Relaxed structures: Cu

Biaxial strain was applied to pure Cu in the (0001) plane. Positive strain is tensile. The atoms and the rest of the lattice relaxed, so that the only stress is the imposed one.

Cu (P63/mmc), +1.5% biaxial strain in the (0001) plane, relaxed in r2SCAN (VASP):
{"group": "P6_3/mmc", "cell": {"a": 2.572, "c": 4.093}, "sites": [["Cu", "2c", "1/3", "2/3", 0.25]]}

Cu (P63/mmc), +1.5% biaxial strain in the (0001) plane, relaxed in PBEsol (VASP):
{"group": "P6_3/mmc", "cell": {"a": 2.562, "c": 4.079}, "sites": [["Cu", "2c", "1/3", "2/3", 0.25]]}

Cu (P63/mmc), +1.5% biaxial strain in the (0001) plane, relaxed in HSE06 (VASP):
{"group": "P6_3/mmc", "cell": {"a": 2.611, "c": 4.138}, "sites": [["Cu", "2c", "1/3", "2/3", 0.25]]}

Cu (P63/mmc), +3% biaxial strain in the (0001) plane, relaxed in r2SCAN (VASP):
{"group": "P6_3/mmc", "cell": {"a": 2.61, "c": 4.047}, "sites": [["Cu", "2c", "1/3", "2/3", 0.25]]}

Cu (P63/mmc), +3% biaxial strain in the (0001) plane, relaxed in PBEsol (VASP):
{"group": "P6_3/mmc", "cell": {"a": 2.6, "c": 4.035}, "sites": [["Cu", "2c", "1/3", "2/3", 0.25]]}

Cu (P63/mmc), +3% biaxial strain in the (0001) plane, relaxed in HSE06 (VASP):
{"group": "P6_3/mmc", "cell": {"a": 2.65, "c": 4.105}, "sites": [["Cu", "2c", "1/3", "2/3", 0.25]]}

Cu (P63/mmc), +4.5% biaxial strain in the (0001) plane, relaxed in r2SCAN (VASP):
{"group": "P6_3/mmc", "cell": {"a": 2.648, "c": 4.003}, "sites": [["Cu", "2c", "1/3", "2/3", 0.25]]}

Cu (P63/mmc), +4.5% biaxial strain in the (0001) plane, relaxed in PBEsol (VASP):
{"group": "P6_3/mmc", "cell": {"a": 2.638, "c": 3.991}, "sites": [["Cu", "2c", "1/3", "2/3", 0.25]]}

Cu (P63/mmc), +4.5% biaxial strain in the (0001) plane, relaxed in LDA (Quantum ESPRESSO) (doubtful):
{"group": "P6_3/mmc", "cell": {"a": 2.599, "c": 3.927}, "sites": [["Cu", "2c", "1/3", "2/3", 0.25]]}

Cu (P63/mmc), +4.5% biaxial strain in the (0001) plane, relaxed in HSE06 (VASP):
{"group": "P6_3/mmc", "cell": {"a": 2.688, "c": 4.076}, "sites": [["Cu", "2c", "1/3", "2/3", 0.25]]}

Cu (P63/mmc), +4.5% biaxial strain in the (0001) plane, other dimensions held, relaxed in r2SCAN (VASP):
{"group": "P6_3/mmc", "cell": {"a": 2.648, "c": 4.134}, "sites": [["Cu", "2c", "1/3", "2/3", 0.25]]}

Cu (P63/mmc), +4.5% biaxial strain in the (0001) plane, other dimensions held, relaxed in PBEsol (VASP):
{"group": "P6_3/mmc", "cell": {"a": 2.638, "c": 4.119}, "sites": [["Cu", "2c", "1/3", "2/3", 0.25]]}

Cu (P63/mmc), +4.5% biaxial strain in the (0001) plane, other dimensions held, relaxed in HSE06 (VASP):
{"group": "P6_3/mmc", "cell": {"a": 2.688, "c": 4.185}, "sites": [["Cu", "2c", "1/3", "2/3", 0.25]]}
